Relaxed structures: SmS

A uniaxial stress strained SmS along [110]. Positive strain is tensile. The atoms and the rest of the lattice relaxed, so that the only stress is the imposed one.

SmS (Fm-3m), -2% uniaxial strain along [110], spin-polarized, relaxed in PBEsol (VASP):
{"group": "Immm", "cell": {"a": 3.942, "b": 4.064, "c": 5.69}, "sites": [["S", "2c", 0, 0, 0.5], ["Sm", "2a", 0, 0, 0]]}

SmS (Fm-3m), -1% uniaxial strain along [110], spin-polarized, relaxed in PBEsol (VASP):
{"group": "Immm", "cell": {"a": 3.982, "b": 4.043, "c": 5.689}, "sites": [["S", "2c", 0, 0, 0.5], ["Sm", "2a", 0, 0, 0]]}

SmS (Fm-3m), +1% uniaxial strain along [110], spin-polarized, relaxed in PBEsol (VASP):
{"group": "Immm", "cell": {"a": 4.002, "b": 4.062, "c": 5.687}, "sites": [["S", "2c", 0, 0, 0.5], ["Sm", "2a", 0, 0, 0]]}

SmS (Fm-3m), +2% uniaxial strain along [110], spin-polarized, relaxed in PBEsol (VASP):
{"group": "Immm", "cell": {"a": 3.982, "b": 4.103, "c": 5.685}, "sites": [["S", "2c", 0, 0, 0.5], ["Sm", "2a", 0, 0, 0]]}

SmS (Fm-3m), +2% uniaxial strain along [110], other dimensions held, spin-polarized, relaxed in PBEsol (VASP):
{"group": "Immm", "cell": {"a": 4.022, "b": 4.103, "c": 5.688}, "sites": [["S", "2c", 0, 0, 0.5], ["Sm", "2a", 0, 0, 0]]}
